Relaxed structures: KCuC2

One point defect at a time was put into KCuC2: C vacancy; K vacancy; K interstitial. The perfect cell has 32 atoms. Its lattice was held, and the atoms relaxed.

KCuC2 (P42/mmc), relaxed in r2SCAN (VASP):
{"group": "P4_2/mmc", "cell": {"a": 4.887, "c": 7.544}, "sites": [["C", "4k", 0.1276, 0.5, 0.5], ["Cu", "2b", 0.5, 0.5, 0], ["K", "2e", 0, 0, 0.25]]}

KCuC2 (P42/mmc), relaxed in PBEsol (VASP):
{"group": "P4_2/mmc", "cell": {"a": 4.875, "c": 7.502}, "sites": [["C", "4k", 0.1285, 0.5, 0.5], ["Cu", "2b", 0.5, 0.5, 0], ["K", "2e", 0, 0, 0.25]]}

A neutral C vacancy in KCuC2 (P42/mmc), 32-atom cell, spin-polarized, relaxed in r2SCAN (VASP):
{"group": "Imm2", "cell": {"a": 9.774, "b": 15.088, "c": 9.774}, "sites": [["C", "2a", 0, 0, 0.248], ["C", "2a", 0, 0, 0.6825], ["C", "2a", 0, 0, 0.8129], ["C", "2b", 0, 0.5, 0.1839], ["C", "2b", 0, 0.5, 0.3115], ["C", "2b", 0, 0.5, 0.6839], ["C", "2b", 0, 0.5, 0.8115], ["C", "8e", 0.1863, 0.248, 0.9989], ["C", "8e", 0.1863, 0.2487, 0.4972], ["Cu", "2a", 0, 0, 0.0385], ["Cu", "2a", 0, 0, 0.4573], ["Cu", "2b", 0, 0.5, 0.4977], ["Cu", "2b", 0, 0.5, 0.9977], ["Cu", "4d", 0, 0.2455, 0.0002], ["Cu", "4d", 0, 0.2464, 0.496], ["K", "8e", 0.2481, 0.1242, 0.7477], ["K", "8e", 0.2493, 0.3748, 0.7482]]}

A neutral C vacancy in KCuC2 (P42/mmc), 32-atom cell, spin-polarized, relaxed in PBEsol (VASP):
{"group": "Imm2", "cell": {"a": 9.75, "b": 15.005, "c": 9.75}, "sites": [["C", "2a", 0, 0, 0.2481], ["C", "2a", 0, 0, 0.6827], ["C", "2a", 0, 0, 0.8142], ["C", "2b", 0, 0.5, 0.1839], ["C", "2b", 0, 0.5, 0.3124], ["C", "2b", 0, 0.5, 0.6839], ["C", "2b", 0, 0.5, 0.8124], ["C", "8e", 0.1859, 0.2464, 0.4962], ["C", "8e", 0.1859, 0.2474, 0.9993], ["Cu", "2a", 0, 0, 0.0412], ["Cu", "2a", 0, 0, 0.4549], ["Cu", "2b", 0, 0.5, 0.4982], ["Cu", "2b", 0, 0.5, 0.9981], ["Cu", "4d", 0, 0.242, 0.494], ["Cu", "4d", 0, 0.2432, 0.0015], ["K", "8e", 0.2482, 0.1243, 0.7481], ["K", "8e", 0.2484, 0.3746, 0.7476]]}

A neutral K vacancy in KCuC2 (P42/mmc), 32-atom cell, spin-polarized, relaxed in r2SCAN (VASP):
{"group": "I-4m2", "cell": {"a": 9.774, "c": 15.088}, "sites": [["C", "16j", 0.0638, 0.2664, 0.1271], ["C", "16j", 0.0639, 0.2435, 0.6316], ["Cu", "16j", 0.2386, 0.2501, 0.3698], ["K", "2b", 0, 0, 0.5], ["K", "2c", 0, 0.5, 0.25], ["K", "2d", 0, 0.5, 0.75], ["K", "4e", 0, 0, 0.2265], ["K", "4f", 0, 0.5, 0.5043]]}

A neutral K vacancy in KCuC2 (P42/mmc), 32-atom cell, spin-polarized, relaxed in PBEsol (VASP):
{"group": "I-4m2", "cell": {"a": 9.75, "c": 15.005}, "sites": [["C", "16j", 0.0643, 0.2669, 0.1299], ["C", "16j", 0.0644, 0.2436, 0.6335], ["Cu", "16j", 0.2382, 0.2501, 0.3663], ["K", "2b", 0, 0, 0.5], ["K", "2c", 0, 0.5, 0.25], ["K", "2d", 0, 0.5, 0.75], ["K", "4e", 0, 0, 0.2259], ["K", "4f", 0, 0.5, 0.5026]]}

A neutral K interstitial in KCuC2 (P42/mmc), 32-atom cell, relaxed in r2SCAN (VASP):
{"group": "Imm2", "cell": {"a": 9.774, "b": 9.774, "c": 15.088}, "sites": [["C", "4d", 0, 0.064, 0.0393], ["C", "4d", 0, 0.0641, 0.4698], ["C", "4d", 0, 0.436, 0.0377], ["C", "4d", 0, 0.436, 0.4786], ["C", "8e", 0.1865, 0.2657, 0.2431], ["C", "8e", 0.1872, 0.2554, 0.7505], ["Cu", "4d", 0, 0.2501, 0.4723], ["Cu", "4d", 0, 0.2501, 0.0442], ["Cu", "4d", 0, 0.2636, 0.7535], ["Cu", "4d", 0, 0.2927, 0.2321], ["K", "2a", 0, 0, 0.2638], ["K", "4c", 0.202, 0.5, 0.8888], ["K", "4c", 0.2121, 0.5, 0.6193], ["K", "4c", 0.2205, 0, 0.6248], ["K", "4c", 0.2334, 0, 0.8765]]}

A neutral K interstitial in KCuC2 (P42/mmc), 32-atom cell, relaxed in PBEsol (VASP):
{"group": "Imm2", "cell": {"a": 9.75, "b": 9.75, "c": 15.005}, "sites": [["C", "4d", 0, 0.0645, 0.0416], ["C", "4d", 0, 0.0646, 0.469], ["C", "4d", 0, 0.4355, 0.0407], ["C", "4d", 0, 0.4355, 0.4781], ["C", "8e", 0.186, 0.2654, 0.2416], ["C", "8e", 0.1869, 0.2557, 0.7503], ["Cu", "4d", 0, 0.2501, 0.0476], ["Cu", "4d", 0, 0.2501, 0.4713], ["Cu", "4d", 0, 0.264, 0.7537], ["Cu", "4d", 0, 0.2913, 0.2286], ["K", "2a", 0, 0, 0.2646], ["K", "4c", 0.1998, 0.5, 0.8897], ["K", "4c", 0.2113, 0.5, 0.6192], ["K", "4c", 0.2205, 0, 0.6253], ["K", "4c", 0.2367, 0, 0.8751]]}
